Crystal record: CsZnI3 (Cmc21)

The starting structure is a calculated one from the Alexandria database (agm005731429).

r2SCAN: meta-GGA DFT (our DFT code), gave the structure
HSE06: hybrid DFT (VASP), at the r2SCAN geometry
PBEsol: plane-wave DFT (our DFT code), relaxed for itself
PET-MAD-S 1.6: machine-learned potential, relaxed for itself

Computing times, on virtual CPUs of a shared AMD EPYC server
Method | k-points | One run
r2SCAN (our DFT code) | 3×3×4 | 92 s on 1 CPU
PBEsol (our DFT code) | 3×3×4 | 46 s on 1 CPU
r2SCAN+D3(BJ)-ATM (our DFT code) | 3×3×4 | 66 s on 1 CPU
MS-B86bl (VASP) | 3×3×4 | not given
revM06 (VASP) | 2×2×2 | not given
HSE06 (VASP) | 2×2×2 | not given
PET-MAD-S 1.6 | n/a | under 1 s on 1 CPU
One run is the wall time to compute the 10-atom cell from scratch, at fixed geometry with those k-points, plus any analysis of its bands, orbitals and charges, which differs between methods.

Spin-orbit coupling is left out of the properties listed below, though the crystal holds I. The formation energy's elemental references include the I2 molecule.

{"space_group": "Cmc21 (No. 36)", "abc_angstrom": [8.471, 15.16, 7.009], "angles": [90, 90, 90], "sites": [["Zn", "4a", 0, 0.5736, 0.112], ["I", "4a", 0, 0.5921, 0.4939], ["I", "8b", 0.2377, 0.1447, 0.0038], ["Cs", "4a", 0, 0.135, 0.4966]]}

Zn has 4 I at 2.58 to 2.69 Å.

At 0 K, r2SCAN finds a vibration that is very soft or unstable, though local-orbital LDA in the program CP2K finds no imaginary vibration at the zone centre.

Property | Method and value
Band gap (eV) | r2SCAN gives 3.67, HSE06 gives 4.19, PBEsol gives 3.01
Formation energy (eV/atom) | r2SCAN gives −1.315, PBEsol gives −1.175, PET-MAD-S 1.6 gives −1.324
Volume per atom (Å³) | r2SCAN gives 45.00, PBEsol gives 42.19, PET-MAD-S 1.6 gives 44.53
Bulk modulus (GPa) | PBEsol gives 7
Harmonic-mean electron mass (m_e) | r2SCAN gives 0.376, PBEsol gives 0.313
Harmonic-mean hole mass (m_e) | PBEsol gives 0.72

In r2SCAN the gap is direct; the valence edge is mainly I p; the conduction edge is mainly Zn s and I p. revM06 typically makes a semiconductor's gap 1.3 eV too wide. The hybrid revM06 in the program VASP disagrees on the band gap, giving 5.70 eV.